Relaxed structures: Cu2HgSiTe4

In Cu2HgSiTe4, one Hg atom in 5 was replaced by Zn, Ag or Bi. All runs used one cell of 40 atoms, in which the atoms and the lattice relaxed.

Cu2HgSiTe4 (I-42m), relaxed in PBE0:
{"group": "I-42m", "cell": {"a": 6.139, "c": 11.931}, "sites": [["Cu", "4d", 0, 0.5, 0.25], ["Hg", "2a", 0, 0, 0], ["Si", "2b", 0, 0, 0.5], ["Te", "8i", 0.2283, 0.2283, 0.6327]]}

Zn substituting for Hg in Cu2HgSiTe4 (I-42m), 1 in 5, relaxed in r2SCAN:
{"group": "I-4", "cell": {"a": 13.663, "c": 11.878}, "sites": [["Cu", "2c", 0, 0.5, 0.25], ["Cu", "2d", 0, 0.5, 0.75], ["Cu", "8g", 0.0988, 0.8014, 0.2481], ["Cu", "8g", 0.0995, 0.8019, 0.7522], ["Hg", "8g", 0.0979, 0.3015, 0.4988], ["Si", "2b", 0, 0, 0.5], ["Si", "8g", 0.1008, 0.297, 0.9992], ["Te", "8g", 0.0368, 0.6543, 0.8653], ["Te", "8g", 0.046, 0.138, 0.6343], ["Te", "8g", 0.0515, 0.1542, 0.1278], ["Te", "8g", 0.0657, 0.6455, 0.3635], ["Te", "8g", 0.2393, 0.2542, 0.8636], ["Zn", "2a", 0, 0, 0]]}

Zn substituting for Hg in Cu2HgSiTe4 (I-42m), 1 in 5, relaxed in PBEsol:
{"group": "I-4", "cell": {"a": 13.544, "c": 11.781}, "sites": [["Cu", "2c", 0, 0.5, 0.25], ["Cu", "2d", 0, 0.5, 0.75], ["Cu", "8g", 0.0985, 0.8015, 0.248], ["Cu", "8g", 0.0997, 0.8018, 0.7525], ["Hg", "8g", 0.0981, 0.3012, 0.4988], ["Si", "2b", 0, 0, 0.5], ["Si", "8g", 0.101, 0.2974, 0.9992], ["Te", "8g", 0.0378, 0.654, 0.8642], ["Te", "8g", 0.0462, 0.139, 0.6358], ["Te", "8g", 0.0514, 0.1535, 0.1288], ["Te", "8g", 0.0645, 0.646, 0.3623], ["Te", "8g", 0.2402, 0.2539, 0.8622], ["Zn", "2a", 0, 0, 0]]}

Zn substituting for Hg in Cu2HgSiTe4 (I-42m), 1 in 5, relaxed in HSE06:
{"group": "I-4", "cell": {"a": 13.667, "c": 11.958}, "sites": [["Cu", "2c", 0, 0.5, 0.25], ["Cu", "2d", 0, 0.5, 0.75], ["Cu", "8g", 0.0986, 0.8011, 0.2485], ["Cu", "8g", 0.0997, 0.8017, 0.7518], ["Hg", "8g", 0.0982, 0.3012, 0.4991], ["Si", "2b", 0, 0, 0.5], ["Si", "8g", 0.1006, 0.2972, 0.9993], ["Te", "8g", 0.0365, 0.6545, 0.8674], ["Te", "8g", 0.0458, 0.1374, 0.6323], ["Te", "8g", 0.0521, 0.1555, 0.1264], ["Te", "8g", 0.0658, 0.6453, 0.3662], ["Te", "8g", 0.2386, 0.2541, 0.8661], ["Zn", "2a", 0, 0, 0]]}

Zn substituting for Hg in Cu2HgSiTe4 (I-42m), 1 in 5, relaxed in PBE0:
{"group": "I-4", "cell": {"a": 13.651, "c": 11.955}, "sites": [["Cu", "2c", 0, 0.5, 0.25], ["Cu", "2d", 0, 0.5, 0.75], ["Cu", "8g", 0.0985, 0.8011, 0.2484], ["Cu", "8g", 0.0997, 0.8017, 0.7518], ["Hg", "8g", 0.0982, 0.3012, 0.4991], ["Si", "2b", 0, 0, 0.5], ["Si", "8g", 0.1006, 0.2972, 0.9993], ["Te", "8g", 0.0365, 0.6544, 0.8675], ["Te", "8g", 0.0459, 0.1375, 0.6322], ["Te", "8g", 0.0521, 0.1554, 0.1263], ["Te", "8g", 0.0658, 0.6453, 0.3662], ["Te", "8g", 0.2386, 0.2541, 0.8661], ["Zn", "2a", 0, 0, 0]]}

Ag substituting for Hg in Cu2HgSiTe4 (I-42m), 1 in 5, relaxed in r2SCAN:
{"group": "I-4", "cell": {"a": 13.722, "c": 11.813}, "sites": [["Ag", "2a", 0, 0, 0], ["Cu", "2c", 0, 0.5, 0.25], ["Cu", "2d", 0, 0.5, 0.75], ["Cu", "8g", 0.0988, 0.8002, 0.2479], ["Cu", "8g", 0.1009, 0.8014, 0.7512], ["Hg", "8g", 0.1, 0.2999, 0.4997], ["Si", "2b", 0, 0, 0.5], ["Si", "8g", 0.0994, 0.2988, 0.0021], ["Te", "8g", 0.0376, 0.6544, 0.865], ["Te", "8g", 0.0459, 0.1375, 0.6358], ["Te", "8g", 0.0531, 0.1593, 0.1312], ["Te", "8g", 0.0619, 0.6466, 0.3644], ["Te", "8g", 0.2373, 0.2545, 0.8651]]}

Ag substituting for Hg in Cu2HgSiTe4 (I-42m), 1 in 5, relaxed in PBEsol:
{"group": "I-4", "cell": {"a": 13.586, "c": 11.734}, "sites": [["Ag", "2a", 0, 0, 0], ["Cu", "2c", 0, 0.5, 0.25], ["Cu", "2d", 0, 0.5, 0.75], ["Cu", "8g", 0.0988, 0.8003, 0.2479], ["Cu", "8g", 0.1009, 0.8014, 0.7511], ["Hg", "8g", 0.0999, 0.3, 0.4999], ["Si", "2b", 0, 0, 0.5], ["Si", "8g", 0.0994, 0.2985, 0.002], ["Te", "8g", 0.0386, 0.6542, 0.8637], ["Te", "8g", 0.0462, 0.1385, 0.637], ["Te", "8g", 0.0525, 0.1573, 0.1319], ["Te", "8g", 0.0611, 0.6469, 0.3632], ["Te", "8g", 0.2384, 0.2541, 0.8639]]}

Ag substituting for Hg in Cu2HgSiTe4 (I-42m), 1 in 5, relaxed in HSE06:
{"group": "I-4", "cell": {"a": 13.736, "c": 11.869}, "sites": [["Ag", "2a", 0, 0, 0], ["Cu", "2c", 0, 0.5, 0.25], ["Cu", "2d", 0, 0.5, 0.75], ["Cu", "8g", 0.0987, 0.8, 0.2475], ["Cu", "8g", 0.1009, 0.8014, 0.7513], ["Hg", "8g", 0.1004, 0.2995, 0.5002], ["Si", "2b", 0, 0, 0.5], ["Si", "8g", 0.0996, 0.2997, 0.0021], ["Te", "8g", 0.0373, 0.6544, 0.8672], ["Te", "8g", 0.0459, 0.1368, 0.6338], ["Te", "8g", 0.0537, 0.1607, 0.1293], ["Te", "8g", 0.0614, 0.6467, 0.3667], ["Te", "8g", 0.2368, 0.2549, 0.8673]]}

Bi substituting for Hg in Cu2HgSiTe4 (I-42m), 1 in 5, spin-polarized, relaxed in r2SCAN:
{"group": "I-4", "cell": {"a": 13.96, "c": 11.668}, "sites": [["Bi", "2a", 0, 0, 0], ["Cu", "2c", 0, 0.5, 0.25], ["Cu", "2d", 0, 0.5, 0.75], ["Cu", "8g", 0.0992, 0.7998, 0.7517], ["Cu", "8g", 0.1, 0.7993, 0.2486], ["Hg", "8g", 0.1041, 0.2956, 0.5014], ["Si", "2b", 0, 0, 0.5], ["Si", "8g", 0.1012, 0.3096, 0.9986], ["Te", "8g", 0.0385, 0.6528, 0.8646], ["Te", "8g", 0.0458, 0.1354, 0.6383], ["Te", "8g", 0.0559, 0.648, 0.365], ["Te", "8g", 0.0586, 0.1759, 0.1368], ["Te", "8g", 0.2354, 0.2567, 0.8632]]}

Bi substituting for Hg in Cu2HgSiTe4 (I-42m), 1 in 5, spin-polarized, relaxed in PBEsol (doubtful):
{"group": "I-4", "cell": {"a": 13.785, "c": 11.691}, "sites": [["Bi", "2a", 0, 0, 0], ["Cu", "2c", 0, 0.5, 0.25], ["Cu", "2d", 0, 0.5, 0.75], ["Cu", "8g", 0.0994, 0.7985, 0.749], ["Cu", "8g", 0.1012, 0.7991, 0.2521], ["Hg", "8g", 0.1028, 0.2976, 0.5017], ["Si", "2b", 0, 0, 0.5], ["Si", "8g", 0.1006, 0.3061, 0.9982], ["Te", "8g", 0.0393, 0.653, 0.8627], ["Te", "8g", 0.046, 0.1377, 0.6379], ["Te", "8g", 0.0575, 0.6466, 0.364], ["Te", "8g", 0.0577, 0.1733, 0.1434], ["Te", "8g", 0.2371, 0.2543, 0.8628]]}

Bi substituting for Hg in Cu2HgSiTe4 (I-42m), 1 in 5, spin-polarized, relaxed in HSE06:
{"group": "I-4", "cell": {"a": 13.948, "c": 11.751}, "sites": [["Bi", "2a", 0, 0, 0], ["Cu", "2c", 0, 0.5, 0.25], ["Cu", "2d", 0, 0.5, 0.75], ["Cu", "8g", 0.0987, 0.8005, 0.752], ["Cu", "8g", 0.1003, 0.7993, 0.2482], ["Hg", "8g", 0.1048, 0.2955, 0.5011], ["Si", "2b", 0, 0, 0.5], ["Si", "8g", 0.1012, 0.3105, 0.9987], ["Te", "8g", 0.0384, 0.6529, 0.8668], ["Te", "8g", 0.0459, 0.1349, 0.6356], ["Te", "8g", 0.0553, 0.6484, 0.3672], ["Te", "8g", 0.0586, 0.1769, 0.1338], ["Te", "8g", 0.2348, 0.2576, 0.8653]]}

Bi substituting for Hg in Cu2HgSiTe4 (I-42m), 1 in 5, spin-polarized, relaxed in PBE0:
{"group": "I-4", "cell": {"a": 13.933, "c": 11.747}, "sites": [["Bi", "2a", 0, 0, 0], ["Cu", "2c", 0, 0.5, 0.25], ["Cu", "2d", 0, 0.5, 0.75], ["Cu", "8g", 0.0987, 0.8005, 0.7521], ["Cu", "8g", 0.1003, 0.7992, 0.2482], ["Hg", "8g", 0.1049, 0.2954, 0.5012], ["Si", "2b", 0, 0, 0.5], ["Si", "8g", 0.1012, 0.3107, 0.9987], ["Te", "8g", 0.0385, 0.6528, 0.8669], ["Te", "8g", 0.046, 0.1349, 0.6356], ["Te", "8g", 0.0551, 0.6484, 0.3672], ["Te", "8g", 0.0586, 0.1771, 0.1337], ["Te", "8g", 0.2347, 0.2577, 0.8654]]}
